Tetragonal Na2MgTiS4 from first principles

This crystal was built from K2MgGeS4 (I-42m) by replacing K by Na, then replacing Ge by Ti.

How was it computed?
PBEsol: plane-wave DFT (VASP), gave the structure
HSE06: hybrid DFT (VASP), relaxed for itself
PET-MAD-S 1.6+D3(BJ): machine-learned potential, relaxed for itself

Computing times, on virtual CPUs of a shared AMD EPYC server
Method | k-points | One run
PBEsol (VASP) | 6×6×6 | not given
r2SCAN (GPAW) | 6×6×6 | 4.5 min on 4 CPUs
TASK (GPAW) | 6×6×6 | 3.3 min on 2 CPUs
DSH (VASP) | 3×3×3 | not given
HSE06 (VASP) | 3×3×3 | not given
PET-MAD-S 1.6+D3(BJ) | n/a | under 1 s on 1 CPU
One run is the wall time to compute the 8-atom cell from scratch, at fixed geometry with those k-points, plus any analysis of its bands, orbitals and charges, which differs between methods. One run of DSH (VASP) leaves out the run for its permittivity. Semilocal runs correct the energies, forces and stresses of HSE06 (VASP) for a coarse k-mesh, and a single run's time leaves them out.

The formation energy's elemental references include the S8 molecule. The HSE06 k-mesh is coarse, which can put its gap about 0.05 eV off.

Where are the atoms?
data_Na2MgTiS4
_symmetry_space_group_name_H-M 'I-42m'
_symmetry_Int_Tables_number 121
_cell_length_a 7.172
_cell_length_b 7.172
_cell_length_c 6.323
_cell_angle_alpha 90
_cell_angle_beta 90
_cell_angle_gamma 90
loop_
_atom_site_label
_atom_site_fract_x
_atom_site_fract_y
_atom_site_fract_z
Mg1 0 0 0
S1 0.3252 0.3252 0.2248
Na1 0 0.5 0
Ti1 0 0 0.5

What does the calculation predict?
Band gap (eV): PBEsol gives 1.67, HSE06 gives 2.90
Formation energy (eV/atom): PBEsol gives −1.245, HSE06 gives −1.350, PET-MAD-S 1.6+D3(BJ) gives −1.546
Volume per atom (Å³): PBEsol gives 20.33, HSE06 gives 21.12, PET-MAD-S 1.6+D3(BJ) gives 20.13
Mean static permittivity: PBEsol gives 13.0
Bulk modulus (GPa): PBEsol gives 34, PET-MAD-S 1.6+D3(BJ) gives 36
Harmonic-mean electron mass (m_e): PBEsol gives 1.360, HSE06 gives 1.372

In PBEsol the gap is direct; the valence edge is mainly S p; the conduction edge is mainly Ti d.

What is known of its stability?
At 0 K, PBEsol finds no imaginary vibration at the zone centre.